Relaxed structures: SmMoO4Cl

The amount of N in SmMoO4Cl was varied, by putting it in place of one O atom (site 1 of 3) in cells of 28 and 14 atoms. In each cell the atoms and the lattice relaxed.

SmMoO4Cl (C2/m), spin-polarized, relaxed in PBEsol (our DFT code):
{"group": "C2/m", "cell": {"a": 10.338, "b": 7.404, "c": 6.884, "beta": 106.86}, "sites": [["Cl", "4i", 0.011, 0, 0.7668], ["Mo", "4i", 0.137, 0.5, 0.2634], ["O", "4i", 0.0401, 0.5, 0.8026], ["O", "4i", 0.2029, 0.5, 0.5275], ["O", "8j", 0.1983, 0.3127, 0.153], ["Sm", "4i", 0.2236, 0, 0.1181]]}

SmMoO4Cl (C2/m), spin-polarized, relaxed in r2SCAN (VASP):
{"group": "C2/m", "cell": {"a": 10.396, "b": 7.395, "c": 6.954, "beta": 106.84}, "sites": [["Cl", "4i", 0.0125, 0, 0.7658], ["Mo", "4i", 0.1368, 0.5, 0.2631], ["O", "4i", 0.0393, 0.5, 0.8018], ["O", "4i", 0.2024, 0.5, 0.525], ["O", "8j", 0.1978, 0.3127, 0.1526], ["Sm", "4i", 0.2226, 0, 0.1225]]}

N substituting for O (site 1 of 3) in SmMoO4Cl (C2/m), 12.5% N, spin-polarized, relaxed in PBEsol (our DFT code):
14
Lattice="5.1787 -3.6885 -0.0169 5.1787 3.6885 -0.0169 -2.0263 0 6.558" pbc="T T T"
Sm 2.087 0 0.795
O 6.929 -1.382 0.976
O 6.929 1.382 0.976
O 4.377 0 1.249
Cl 9.776 0 1.526
Mo 6.072 0 1.7
N 2.089 0 3.068
O 6.224 0 3.44
Mo 2.269 0 4.841
Cl -1.451 0 5.044
O 4.004 0 5.203
O 1.377 -1.402 5.554
O 1.377 1.402 5.554
Sm 6.258 0 5.744
